Relaxed structures: Mo4SSe5Te2

One point defect at a time was put into Mo4SSe5Te2: S-on-Te antisite (site 1 of 2); Se-on-Te antisite (site 2 of 2). The perfect cell has 24 atoms. Its lattice was held, and the atoms relaxed.

A neutral S-on-Te antisite (site 1 of 2) in Mo4SSe5Te2 (Pm), 24-atom cell, relaxed in PBE+D3(BJ) (VASP):
24
Lattice="3.3147 0.0011 -5.7404 3.3147 -0.0011 5.7404 -3.3147 -12.8941 0.0006" pbc="T T T"
Se 1.656 -4.95 -4.776
Te 1.659 -11.451 -2.869
S 1.665 -8.057 -2.873
Mo 1.655 -3.28 -2.869
Mo 0 -9.519 -1.937
Se 0 -4.956 -1.92
Se 3.315 -4.949 -1.919
Se 3.315 -1.628 -1.91
Te 0 -11.413 -0.002
S 3.315 -11.025 -0.004
Se 0 -7.895 0.007
Se 3.315 -7.822 -0.001
Mo 0 -3.296 -0.001
Mo 3.315 -3.287 0.002
Mo -1.698 -9.53 0.956
Mo 1.698 -9.53 0.956
Se 1.659 -4.951 0.964
Se 1.65 -1.623 0.951
Se 4.98 -1.623 0.951
Te 1.656 -11.452 2.872
S 1.65 -8.058 2.867
Mo 1.66 -3.282 2.871
Se 3.315 -1.622 3.839
Mo 0 -9.53 3.852

A neutral Se-on-Te antisite (site 2 of 2) in Mo4SSe5Te2 (Pm), 24-atom cell, relaxed in PBE+D3(BJ) (VASP):
24
Lattice="3.3147 0.0011 -5.7404 3.3147 -0.0011 5.7404 -3.3147 -12.8941 0.0006" pbc="T T T"
Se 1.657 -4.941 -4.78
Se 1.657 -11.225 -2.866
S 1.657 -8.004 -2.868
Mo 1.657 -3.275 -2.868
Mo 0.021 -9.519 -1.947
Se 0.002 -4.948 -1.918
Se 3.313 -4.948 -1.918
Se 3.321 -1.616 -1.915
Te 0 -11.405 -0.002
Te 3.315 -11.405 -0.002
Se -0.005 -7.88 -0.003
Se 3.32 -7.88 -0.003
Mo 0.002 -3.281 -0.003
Mo 3.313 -3.281 -0.003
Mo -1.657 -9.519 1.006
Mo 1.657 -9.51 0.982
Se 1.657 -4.947 0.958
Se 1.657 -1.618 0.961
Se 4.972 -1.622 0.954
Te 1.657 -11.445 2.874
S 1.657 -8.042 2.88
Mo 1.657 -3.284 2.87
Mo -0.021 -9.52 3.793
Se 3.308 -1.617 3.825
